Relaxed structures: HfO2

In HfO2, a fraction x of the Hf atoms was replaced by Si. Every composition used one cell of 12 atoms with 4 of these sites, and the atoms and the lattice relaxed.

HfSiO4 (I41md), unstable to distortion according to a learned potential, relaxed in r2SCAN (VASP):
{"group": "I4_1md", "cell": {"a": 6.382, "c": 5.961}, "sites": [["Hf", "4a", 0, 0, 0.2489], ["O", "8b", 0, 0.1877, 0.5345], ["O", "8b", 0, 0.1911, 0.9693], ["Si", "4a", 0, 0, 0.7435]]}

HfSi3O8 (Immm), unstable to distortion according to a learned potential, relaxed in r2SCAN (VASP):
{"group": "Immm", "cell": {"a": 5.682, "b": 6.021, "c": 6.308}, "sites": [["Hf", "2d", 0, 0.5, 0], ["O", "4i", 0, 0, 0.184], ["O", "4j", 0, 0.5, 0.319], ["O", "8n", 0.2197, 0.2036, 0.5], ["Si", "2c", 0, 0, 0.5], ["Si", "4e", 0.2418, 0.5, 0.5]]}
